Computed properties of MgGaAlS3Te (P1)

This crystal was modelled from MgGaAlSe3Te (P1) by replacing Se by S.

How was it computed?
We optimised the atoms and lattice with plane-wave HSE06 in our DFT code. For comparison we relaxed it with r2SCAN (our DFT code) and the machine-learned potential PET-OMAD-S+D3(BJ).

Computing times, on virtual CPUs of a shared AMD EPYC server
Method | k-points | One run
HSE06 (our DFT code) | 5×5×5 | 2.5 min on 2 CPUs
r2SCAN (our DFT code) | 5×5×5 | 1.8 min on 1 CPU
LAK (VASP) | 5×5×5 | not given
DD-r2SCANH (VASP) | 3×3×3 | not given
PET-OMAD-S+D3(BJ) | n/a | under 1 s on 1 CPU
One run is the wall time to compute the 7-atom cell from scratch, at fixed geometry with those k-points, plus any analysis of its bands, orbitals and charges, which differs between methods. One run of DD-r2SCANH (VASP) leaves out the run for its permittivity.

Spin-orbit coupling is left out of the properties listed below, though the crystal holds Te. The formation energy's elemental references include the S8 molecule.

What does the calculation predict?
Property | Method and value
Band gap (eV) | HSE06 gives 3.18, r2SCAN gives 2.75
Formation energy (eV/atom) | HSE06 gives −1.038, r2SCAN gives −1.082, PET-OMAD-S+D3(BJ) gives −0.940
Volume per atom (Å³) | HSE06 gives 24.85, r2SCAN gives 24.76, PET-OMAD-S+D3(BJ) gives 23.02
Bulk modulus (GPa) | PET-OMAD-S+D3(BJ) gives 41
Harmonic-mean electron mass (m_e) | r2SCAN gives 0.315

In HSE06 the gap is indirect. Local-orbital PBEsol+D3 in the program SIESTA disagrees on the harmonic-mean electron mass, giving 0.418 m_e.

What is known of its stability?
At 0 K, HSE06 finds no imaginary vibration at the zone centre.

Where are the atoms?
The crystal is triclinic, P1 (No. 1), with a = 5.633 Å, b = 5.855 Å, c = 6.471 Å, α = 113.6°, β = 113.8°, γ = 92.0°. Its sites are Mg (0.989, 0.997, 0.986); Al (0.790, 0.268, 0.524); Ga (0.527, 0.488, 0.009); S (0.148, 0.156, 0.752), (0.647, 0.587, 0.749), (0.875, 0.367, 0.254); Te (0.406, 0.864, 0.303).